Relaxed structures: MnNi3

Films of MnNi3 with (0001) faces were cut to different thicknesses. Each has the bulk's composition, and bare surfaces. The in-plane lattice was held at the bulk's, and all atoms relaxed.

MnNi3 (R-3m), spin-polarized, relaxed in PBEsol:
{"group": "R-3m", "cell": {"a": 4.953, "c": 18.211}, "sites": [["Mn", "3a", 0, 0, 0], ["Mn", "6c", 0, 0, 0.2205], ["Ni", "9e", 0, 0.5, 0], ["Ni", "18h", 0.0056, 0.5028, 0.2227]]}

MnNi3 (R-3m), spin-polarized, relaxed in r2SCAN (doubtful):
{"group": "R-3m", "cell": {"a": 5.028, "c": 18.413}, "sites": [["Mn", "3a", 0, 0, 0], ["Mn", "6c", 0, 0, 0.2206], ["Ni", "9e", 0, 0.5, 0], ["Ni", "18h", 0.0086, 0.5043, 0.2227]]}

The (0001) surface of MnNi3 (R-3m), 4.0 Å film, spin-polarized, relaxed in PBEsol:
8
Lattice="4.953 0 0 -2.4765 4.2894 0 0 0 15.0422" pbc="T T F"
Mn 0 2.86 6.417
Ni 1.222 0.706 6.568
Ni 3.731 0.706 6.568
Ni 2.476 2.878 6.568
Ni -1.222 2.154 8.474
Ni 1.222 2.154 8.474
Ni 0 4.271 8.474
Mn 0 0 8.625

The (0001) surface of MnNi3 (R-3m), 4.0 Å film, spin-polarized, relaxed in r2SCAN:
8
Lattice="5.0279 0 0 -2.514 4.3543 0 0 0 15.0422" pbc="T T F"
Mn 0 2.903 6.346
Ni 1.236 0.714 6.582
Ni 3.792 0.714 6.582
Ni 2.514 2.927 6.582
Ni -1.236 2.189 8.46
Ni 1.236 2.189 8.46
Ni 0 4.33 8.46
Mn 0 0 8.696

The (0001) surface of MnNi3 (R-3m), 10.1 Å film, spin-polarized, relaxed in PBEsol:
20
Lattice="4.953 0 0 -2.4765 4.2894 0 0 0 21.1126" pbc="T T F"
Ni 1.238 0.715 6.534
Ni 3.715 0.715 6.534
Mn 0 2.86 6.516
Ni 2.476 2.859 6.534
Mn 0 0 8.515
Ni 2.476 0.025 8.54
Ni 1.26 2.132 8.54
Ni 3.693 2.132 8.54
Ni 1.238 0.715 10.556
Ni 3.715 0.715 10.556
Mn 0 2.86 10.556
Ni 2.476 2.86 10.556
Ni 0 1.404 12.573
Mn 2.476 1.43 12.597
Ni -1.26 3.587 12.573
Ni 1.26 3.587 12.573
Ni 1.238 0.715 14.579
Ni 3.715 0.715 14.579
Mn 0 2.86 14.596
Ni 2.476 2.86 14.579

The (0001) surface of MnNi3 (R-3m), 10.1 Å film, spin-polarized, relaxed in r2SCAN:
20
Lattice="5.0279 0 0 -2.514 4.3543 0 0 0 21.1126" pbc="T T F"
Ni 1.27 0.733 6.502
Ni 3.758 0.733 6.502
Mn 0 2.903 6.456
Ni 2.514 2.888 6.502
Mn 0 0 8.506
Ni 2.514 0.029 8.513
Ni 1.282 2.163 8.513
Ni 3.746 2.163 8.513
Ni 1.257 0.726 10.556
Ni 3.771 0.726 10.556
Mn 0 2.903 10.556
Ni 2.514 2.903 10.556
Ni 0 1.422 12.6
Mn 2.514 1.451 12.606
Ni -1.282 3.643 12.6
Ni 1.282 3.643 12.6
Ni 1.244 0.718 14.61
Ni 3.784 0.718 14.61
Ni 2.514 2.918 14.61
Mn 0 2.903 14.657

The (0001) surface of MnNi3 (R-3m), 16.2 Å film, spin-polarized, relaxed in PBEsol:
32
Lattice="4.953 0 0 -2.4765 4.2894 0 0 0 27.183" pbc="T T F"
Ni 1.238 0.715 6.532
Ni 3.715 0.715 6.532
Mn 0 2.86 6.516
Ni 2.476 2.86 6.532
Mn 0 0 8.517
Ni 2.476 0.026 8.537
Ni 1.261 2.132 8.537
Ni 3.692 2.132 8.537
Mn 0 2.86 10.548
Ni 1.239 0.715 10.555
Ni 3.714 0.715 10.555
Ni 2.476 2.859 10.555
Ni 0 1.405 12.569
Mn 2.476 1.43 12.612
Ni -1.259 3.587 12.569
Ni 1.259 3.587 12.569
Ni 1.217 0.703 14.614
Ni 3.736 0.703 14.614
Mn 0 2.86 14.571
Ni 2.476 2.884 14.614
Ni 0 1.43 16.628
Mn 2.476 1.43 16.635
Ni -1.238 3.574 16.628
Ni 1.238 3.574 16.628
Ni -1.216 2.158 18.646
Ni 1.216 2.158 18.646
Ni 0 4.263 18.646
Mn 0 0 18.666
Ni 0 1.429 20.651
Mn 2.476 1.43 20.667
Ni -1.238 3.575 20.651
Ni 1.239 3.575 20.651

The (0001) surface of MnNi3 (R-3m), 16.2 Å film, spin-polarized, relaxed in r2SCAN:
32
Lattice="5.0279 0 0 -2.514 4.3543 0 0 0 27.183" pbc="T T F"
Mn 0 2.903 6.417
Ni 1.269 0.733 6.466
Ni 3.759 0.733 6.466
Ni 2.514 2.889 6.466
Mn 0 0 8.476
Ni 2.514 0.028 8.476
Ni 1.281 2.163 8.476
Ni 3.746 2.163 8.476
Ni 1.26 0.727 10.52
Ni 3.768 0.727 10.52
Mn 0 2.903 10.524
Ni 2.514 2.9 10.52
Ni 0 1.414 12.557
Mn 2.514 1.451 12.604
Ni -1.29 3.647 12.557
Ni 1.29 3.647 12.557
Ni 1.224 0.707 14.626
Ni 3.804 0.707 14.626
Mn 0 2.903 14.579
Ni 2.514 2.941 14.626
Ni 0 1.455 16.663
Mn 2.514 1.451 16.659
Ni -1.254 3.627 16.663
Ni 1.254 3.627 16.663
Mn 0 0 18.707
Ni -1.233 2.191 18.707
Ni 1.233 2.191 18.707
Ni 0 4.326 18.707
Ni 0 1.465 20.717
Ni -1.245 3.622 20.717
Ni 1.245 3.622 20.717
Mn 2.514 1.451 20.766
